Relaxed structures: HgS

The amount of Al in HgS was varied, by putting it in place of one Hg atom in cells of 24 and 12 atoms. In each cell the atoms and the lattice relaxed.

Al substituting for Hg in HgS (P3221), 8.33% Al, relaxed in r2SCAN+D3(BJ) (VASP) (doubtful):
24
Lattice="3.9446 -7.11 -0.0337 4.1851 7.2488 0 -0.0318 0.0183 9.5819" pbc="T T T"
Al 1.222 2.116 0
Hg 3.54 6.132 0
Hg 5.731 2.613 0.126
S 4.202 -3.503 1.345
S 1.836 0.323 1.33
S 5.991 0.089 1.637
S 4.186 3.702 1.592
Hg 5.542 -2.549 3.071
Hg 1.445 -2.494 3.158
Hg 7.462 1.1 3.235
Hg 3.478 1.043 3.298
S 3.083 -1.558 4.595
S 1.008 1.783 4.791
S 3.085 5.38 4.791
S 5.207 2.048 4.953
Hg 3.077 -3.558 6.25
Hg 1.135 -0.079 6.313
Hg 5.215 0.161 6.391
Hg 3.119 3.682 6.478
S 5.179 5.39 7.911
S 5.026 -1.615 7.956
S 3.275 -5.34 8.218
S 2.963 2.045 8.203
Hg 3.31 -0.822 9.422

Al substituting for Hg in HgS (P3221), 8.33% Al, relaxed in rev-vdW-DF2 (VASP):
24
Lattice="3.9533 -7.1003 -0.0357 4.1724 7.2268 0 -0.0341 0.0197 9.5885" pbc="T T T"
Al 1.201 2.079 0
Hg 3.517 6.091 0
Hg 5.647 2.54 0.095
S 4.139 -3.525 1.345
S 1.787 0.275 1.358
S 5.921 0.102 1.647
S 4.107 3.691 1.597
Hg 5.498 -2.491 3.071
Hg 1.397 -2.464 3.186
Hg 7.447 1.158 3.224
Hg 3.467 1.137 3.255
S 3.109 -1.523 4.588
S 1.045 1.849 4.794
S 3.104 5.416 4.794
S 5.218 2.077 4.964
Hg 3.171 -3.509 6.298
Hg 1.198 -0.052 6.328
Hg 5.259 0.124 6.367
Hg 3.186 3.662 6.481
S 1.047 -1.902 7.906
S 5.062 -1.678 7.956
S 3.264 -5.395 8.195
S 2.969 1.968 8.207
Hg 3.295 -0.921 9.457

Al substituting for Hg in HgS (P3221), 8.33% Al, relaxed in LDA (CP2K):
24
Lattice="3.8621 -6.8785 -0.0215 4.0259 6.973 0 -0.0173 0.01 9.3671" pbc="T T T"
Al 1.136 1.967 0
Hg 3.369 5.835 0
Hg 5.363 2.354 0.052
S 3.949 -3.45 1.354
S 1.69 0.198 1.363
S 5.676 0.093 1.633
S 3.907 3.557 1.576
Hg 5.299 -2.339 3.017
Hg 7.222 1.186 3.14
Hg 1.316 -2.334 3.152
Hg 3.358 1.147 3.161
S 3.067 -1.42 4.487
S 1.063 1.862 4.684
S 3.045 5.294 4.684
S 5.108 2.051 4.859
Hg 3.159 -3.387 6.184
Hg 1.261 -0.02 6.205
Hg 5.191 0.077 6.193
Hg 3.196 3.524 6.328
S 1.088 -1.906 7.713
S 4.972 -1.707 7.77
S 3.172 -5.306 7.982
S 2.908 1.8 7.992
Hg 3.202 -1.047 9.294

Al substituting for Hg in HgS (P3221), 16.7% Al, relaxed in r2SCAN+D3(BJ) (VASP) (doubtful):
12
Lattice="1.8933 -3.2935 -0.1854 1.9056 3.3006 0 -0.8494 0.4904 20.3878" pbc="T T T"
Al 0.071 0.124 0
S 2.033 1.194 1.131
Hg 2.176 1.133 3.646
S 2.229 -1.102 4.973
Hg 0.447 -0.065 6.939
S 2.427 0.988 8.413
Hg 0.61 2.038 10.194
S 0.686 -0.207 11.789
Hg 2.669 0.852 13.263
S 0.88 1.877 15.229
Hg 0.937 -0.352 16.556
S 1.061 -0.446 19.071

Al substituting for Hg in HgS (P3221), 16.7% Al, relaxed in rev-vdW-DF2 (VASP):
12
Lattice="1.9048 -3.3109 -0.1904 1.9149 3.3168 0 -0.8707 0.5027 20.603" pbc="T T T"
Al 0.076 0.131 0
S 2.049 1.204 1.138
Hg 2.186 1.133 3.683
S 2.247 -1.115 5.047
Hg 0.444 -0.067 7.005
S 2.438 0.995 8.505
Hg 0.604 2.052 10.302
S 0.677 -0.2 11.908
Hg 2.669 0.86 13.407
S 0.86 1.897 15.366
Hg 0.923 -0.348 16.73
S 1.053 -0.432 19.275
